Relaxed structures: Zr3Fe4Sb2

A uniaxial stress strained Zr3Fe4Sb2 along [11-20]. Positive strain is tensile. Indices refer to the conventional cell of the ordered crystal (P-62m). The atoms and the rest of the lattice relaxed, so that the only stress is the imposed one.

Zr3Fe4Sb2 (P-62m), +1.5% uniaxial strain along [11-20], relaxed in PBEsol (GPAW):
{"group": "Amm2", "cell": {"a": 3.917, "b": 11.319, "c": 6.66}, "sites": [["Fe", "2a", 0, 0, 0.9975], ["Fe", "2b", 0.5, 0, 0.2125], ["Fe", "4e", 0.5, 0.107, 0.8932], ["Sb", "4e", 0.5, 0.1668, 0.4997], ["Zr", "2a", 0, 0, 0.6295], ["Zr", "4d", 0, 0.1856, 0.1874]]}

Zr3Fe4Sb2 (P-62m), +3% uniaxial strain along [11-20], relaxed in PBEsol (GPAW):
{"group": "Amm2", "cell": {"a": 3.897, "b": 11.282, "c": 6.758}, "sites": [["Fe", "2a", 0, 0, 0.996], ["Fe", "2b", 0.5, 0, 0.2116], ["Fe", "4e", 0.5, 0.1072, 0.8935], ["Sb", "4e", 0.5, 0.1668, 0.4989], ["Zr", "2a", 0, 0, 0.6318], ["Zr", "4d", 0, 0.1852, 0.1879]]}

Zr3Fe4Sb2 (P-62m), +4.5% uniaxial strain along [11-20], relaxed in PBEsol (GPAW):
{"group": "Cm", "cell": {"a": 6.857, "b": 11.245, "c": 3.875, "beta": 90.0}, "sites": [["Fe", "2a", 0.211, 0, 0.5], ["Fe", "2a", 0.4948, 0.5, 0.0002], ["Fe", "4b", 0.3939, 0.3926, 0.5001], ["Sb", "4b", 0.4979, 0.1668, 0.4999], ["Zr", "2a", 0.1343, 0.5, 0.9999], ["Zr", "4b", 0.1882, 0.1848, 0.9999]]}

Zr3Fe4Sb2 (P-62m), +4.5% uniaxial strain along [11-20], other dimensions held, relaxed in PBEsol (GPAW) (doubtful):
{"group": "Cm", "cell": {"a": 6.857, "b": 11.365, "c": 3.937, "beta": 90.0}, "sites": [["Fe", "2a", 0.2092, 0, 0.5002], ["Fe", "2a", 0.4958, 0.5, 0], ["Fe", "4b", 0.395, 0.3935, 0.4999], ["Sb", "4b", 0.4982, 0.1667, 0.5], ["Zr", "2a", 0.1347, 0.5, 0], ["Zr", "4b", 0.187, 0.1842, 0]]}
